Relaxed structures: TiVCo2Si2

In TiVCo2Si2, every V atom was replaced by Nb, Mo, Hf or Ta. Each began in the structure of TiVCo2Si2, and the atoms and the lattice relaxed within its symmetry.

TiVCo2Si2 (P21/m), relaxed in PBE (VASP):
{"group": "P2_1/m", "cell": {"a": 6.027, "b": 3.64, "c": 6.851, "beta": 90.75}, "sites": [["Co", "2e", 0.1428, 0.25, 0.4359], ["Co", "2e", 0.3533, 0.75, 0.9405], ["Si", "2e", 0.239, 0.75, 0.6155], ["Si", "2e", 0.2782, 0.25, 0.1237], ["Ti", "2e", 0.0219, 0.25, 0.8097], ["V", "2e", 0.4798, 0.75, 0.3203]]}

TiHfCo2Si2 (P21/m), held on the lattice of TiVCo2Si2, relaxed in PBE (VASP):
{"group": "P2_1/m", "cell": {"a": 6.027, "b": 3.64, "c": 6.851, "beta": 90.75}, "sites": [["Co", "2e", 0.151, 0.25, 0.434], ["Co", "2e", 0.3524, 0.75, 0.9331], ["Hf", "2e", 0.4826, 0.75, 0.3102], ["Si", "2e", 0.212, 0.75, 0.6187], ["Si", "2e", 0.2649, 0.25, 0.1066], ["Ti", "2e", 0.0134, 0.25, 0.8123]]}
